Relaxed structures: HfTi3O8

In HfTi3O8, every Ti atom was replaced by V, Ge or Zr. Each began in the structure of HfTi3O8, and the atoms and the lattice relaxed within its symmetry.

HfTi3O8 (C2/m), relaxed in PBEsol (GPAW):
{"group": "C2/m", "cell": {"a": 9.286, "b": 6.044, "c": 4.665, "beta": 90.39}, "sites": [["Hf", "2a", 0, 0, 0], ["O", "4i", 0.1524, 0, 0.6786], ["O", "4i", 0.1555, 0.5, 0.7002], ["O", "8j", 0.1005, 0.2639, 0.1996], ["Ti", "2b", 0, 0.5, 0], ["Ti", "4f", 0.25, 0.25, 0.5]]}

HfV3O8 (C2/m), spin-polarized, relaxed in PBEsol (GPAW):
{"group": "C2/m", "cell": {"a": 9.181, "b": 5.9, "c": 4.631, "beta": 90.68}, "sites": [["Hf", "2a", 0, 0, 0], ["O", "4i", 0.1505, 0, 0.6747], ["O", "4i", 0.1542, 0.5, 0.7041], ["O", "8j", 0.1025, 0.269, 0.2023], ["V", "2b", 0, 0.5, 0], ["V", "4f", 0.25, 0.25, 0.5]]}

HfGe3O8 (C2/m), relaxed in PBEsol (GPAW):
{"group": "C2/m", "cell": {"a": 9.007, "b": 6.002, "c": 4.545, "beta": 91.0}, "sites": [["Ge", "2b", 0, 0.5, 0], ["Ge", "4f", 0.25, 0.25, 0.5], ["Hf", "2a", 0, 0, 0], ["O", "4i", 0.1522, 0, 0.6638], ["O", "4i", 0.1578, 0.5, 0.7099], ["O", "8j", 0.1007, 0.2676, 0.2014]]}

HfZr3O8 (C2/m), relaxed in PBEsol (GPAW):
{"group": "C2/m", "cell": {"a": 9.682, "b": 6.458, "c": 4.841, "beta": 90.07}, "sites": [["Hf", "2a", 0, 0, 0], ["O", "4i", 0.1526, 0.5, 0.3062], ["O", "4i", 0.1529, 0, 0.3047], ["O", "8j", 0.0972, 0.2493, 0.8056], ["Zr", "2b", 0, 0.5, 0], ["Zr", "4f", 0.25, 0.25, 0.5]]}

HfGe3O8 (C2/m), held on the lattice of HfTi3O8, relaxed in PBEsol (GPAW):
{"group": "C2/m", "cell": {"a": 9.285, "b": 6.043, "c": 4.666, "beta": 90.39}, "sites": [["Ge", "2b", 0, 0.5, 0], ["Ge", "4f", 0.25, 0.25, 0.5], ["Hf", "2a", 0, 0, 0], ["O", "4i", 0.154, 0, 0.6662], ["O", "4i", 0.1585, 0.5, 0.7051], ["O", "8j", 0.0995, 0.2663, 0.1991]]}
